Relaxed structures: ThPd4Al8

The amount of Zn in ThPd4Al8 was varied, by putting it in place of one Pd atom in cells of 52 and 13 atoms. In each cell the atoms and the lattice relaxed.

ThPd4Al8 (I4/mmm), relaxed in r2SCAN:
{"group": "I4/mmm", "cell": {"a": 8.886, "c": 5.4}, "sites": [["Al", "8i", 0, 0.35, 0], ["Al", "8j", 0, 0.2229, 0.5], ["Pd", "8f", 0.25, 0.25, 0.25], ["Th", "2a", 0, 0, 0]]}

Zn substituting for Pd in ThPd4Al8 (I4/mmm), 6.25% Zn, relaxed in r2SCAN:
{"group": "C2/m", "cell": {"a": 16.54, "b": 12.586, "c": 10.781, "beta": 130.51}, "sites": [["Al", "8j", 0.0745, 0.1742, 0.4496], ["Al", "8j", 0.0745, 0.326, 0.1994], ["Al", "8j", 0.0756, 0.3247, 0.701], ["Al", "8j", 0.0763, 0.1783, 0.9489], ["Al", "8j", 0.1374, 0.3882, 0.5121], ["Al", "8j", 0.1381, 0.1108, 0.7634], ["Al", "8j", 0.1399, 0.39, 0.0147], ["Al", "8j", 0.1405, 0.1128, 0.2664], ["Pd", "2b", 0, 0.5, 0], ["Pd", "2c", 0, 0, 0.5], ["Pd", "2d", 0, 0.5, 0.5], ["Pd", "4e", 0.25, 0.25, 0], ["Pd", "4f", 0.25, 0.25, 0.5], ["Pd", "4i", 0.0014, 0, 0.7601], ["Pd", "4i", 0.0018, 0.5, 0.7511], ["Pd", "8j", 0.2497, 0.2498, 0.7497], ["Th", "4i", 0.2481, 0, 0.1258], ["Th", "4i", 0.2497, 0, 0.6237], ["Zn", "2a", 0, 0, 0]]}

Zn substituting for Pd in ThPd4Al8 (I4/mmm), 6.25% Zn, relaxed in PBEsol:
{"group": "C2/m", "cell": {"a": 16.481, "b": 12.544, "c": 10.74, "beta": 130.49}, "sites": [["Al", "8j", 0.0749, 0.1737, 0.4498], ["Al", "8j", 0.0751, 0.3264, 0.1999], ["Al", "8j", 0.0761, 0.3252, 0.7014], ["Al", "8j", 0.0767, 0.178, 0.9496], ["Al", "8j", 0.138, 0.3889, 0.5127], ["Al", "8j", 0.1386, 0.1102, 0.7639], ["Al", "8j", 0.1406, 0.3905, 0.0154], ["Al", "8j", 0.1412, 0.112, 0.2671], ["Pd", "2b", 0, 0.5, 0], ["Pd", "2c", 0, 0, 0.5], ["Pd", "2d", 0, 0.5, 0.5], ["Pd", "4e", 0.25, 0.25, 0], ["Pd", "4f", 0.25, 0.25, 0.5], ["Pd", "4i", 0.0015, 0, 0.76], ["Pd", "4i", 0.0018, 0.5, 0.7512], ["Pd", "8j", 0.2497, 0.2499, 0.7497], ["Th", "4i", 0.2481, 0, 0.1257], ["Th", "4i", 0.2497, 0, 0.6238], ["Zn", "2a", 0, 0, 0]]}

Zn substituting for Pd in ThPd4Al8 (I4/mmm), 25% Zn, relaxed in r2SCAN:
{"group": "C2/m", "cell": {"a": 5.356, "b": 12.644, "c": 6.825, "beta": 112.53}, "sites": [["Al", "8j", 0.1088, 0.3888, 0.2196], ["Al", "8j", 0.178, 0.1771, 0.3473], ["Pd", "2d", 0, 0.5, 0.5], ["Pd", "4e", 0.25, 0.25, 0], ["Th", "2a", 0, 0, 0], ["Zn", "2c", 0, 0, 0.5]]}

Zn substituting for Pd in ThPd4Al8 (I4/mmm), 25% Zn, relaxed in PBEsol:
{"group": "C2/m", "cell": {"a": 5.339, "b": 12.601, "c": 6.804, "beta": 112.51}, "sites": [["Al", "8j", 0.108, 0.3896, 0.2184], ["Al", "8j", 0.1771, 0.1767, 0.3463], ["Pd", "2d", 0, 0.5, 0.5], ["Pd", "4e", 0.25, 0.25, 0], ["Th", "2a", 0, 0, 0], ["Zn", "2c", 0, 0, 0.5]]}
